Relaxed structures: CrPdAu2

One point defect at a time was put into CrPdAu2: Au-on-Cr antisite; Pd vacancy. The perfect cell has 32 atoms. Its lattice was held, and the atoms relaxed.

CrPdAu2 (P4/mmm), spin-polarized, relaxed in PBEsol:
{"group": "P4/mmm", "cell": {"a": 3.966, "c": 3.971}, "sites": [["Au", "2e", 0, 0.5, 0.5], ["Cr", "1a", 0, 0, 0], ["Pd", "1c", 0.5, 0.5, 0]]}

A neutral Au-on-Cr antisite in CrPdAu2 (P4/mmm), 32-atom cell, spin-polarized, relaxed in PBEsol:
{"group": "I4/mmm", "cell": {"a": 11.217, "c": 7.941}, "sites": [["Au", "2a", 0, 0, 0], ["Au", "16k", 0.1248, 0.3752, 0.25], ["Au", "16m", 0.1264, 0.1264, 0.253], ["Cr", "2b", 0, 0, 0.5], ["Cr", "4c", 0, 0.5, 0], ["Cr", "8h", 0.2497, 0.2497, 0.5], ["Pd", "8i", 0, 0.253, 0], ["Pd", "8j", 0, 0.2507, 0.5]]}

A neutral Pd vacancy in CrPdAu2 (P4/mmm), 32-atom cell, spin-polarized, relaxed in PBEsol:
{"group": "I4/mmm", "cell": {"a": 11.217, "c": 7.941}, "sites": [["Au", "16k", 0.1255, 0.3745, 0.25], ["Au", "16m", 0.1233, 0.1233, 0.2469], ["Cr", "8i", 0, 0.2493, 0], ["Cr", "8j", 0, 0.2495, 0.5], ["Pd", "2b", 0, 0, 0.5], ["Pd", "4c", 0, 0.5, 0], ["Pd", "8h", 0.2488, 0.2488, 0]]}
